Relaxed structures: ScAlN2

One point defect at a time was put into ScAlN2: N vacancy (next to 2 Al and 4 Sc); Sc vacancy; N interstitial. The perfect cell has 32 atoms. Its lattice was held, and the atoms relaxed.

A neutral N interstitial in ScAlN2 (P4/mmm), 32-atom cell, spin-polarized, relaxed in PBEsol:
33
Lattice="6.0671 0 4.3097 0 6.0671 4.3097 0 -6.0671 4.3097" pbc="T T T"
Sc 1.508 -1.556 2.182
Sc 1.508 1.477 2.169
N 1.503 -2.233 4.324
N 1.513 -0.88 4.324
Al 3.176 0.048 4.324
N 4.541 1.478 4.324
N 1.467 1.644 4.324
Al 0.025 3.033 4.324
Al 2.948 3.012 4.324
N 1.508 4.511 4.324
Al 0.069 6.009 4.324
N 6.048 -0.032 6.44
N 3.035 2.987 6.441
N 3.035 -3.08 6.517
Sc 1.508 -1.556 6.466
Sc 4.542 -1.556 6.479
N 3.043 -0.038 6.488
Sc 1.508 1.477 6.479
Sc 4.542 1.477 6.473
N 6.04 2.992 6.489
Sc 4.542 4.511 6.479
N 3.043 6.029 6.47
Al 5.907 -3.16 8.634
N 4.56 -1.542 8.634
Al 2.992 -0.077 8.634
Al 5.96 0.109 8.634
N 1.549 1.31 8.634
N 4.54 1.476 8.634
Al 3.123 2.846 8.634
N 4.523 4.496 8.634
N 6.048 -0.032 10.827
Sc 4.542 1.477 10.795
N 6.04 2.992 10.779
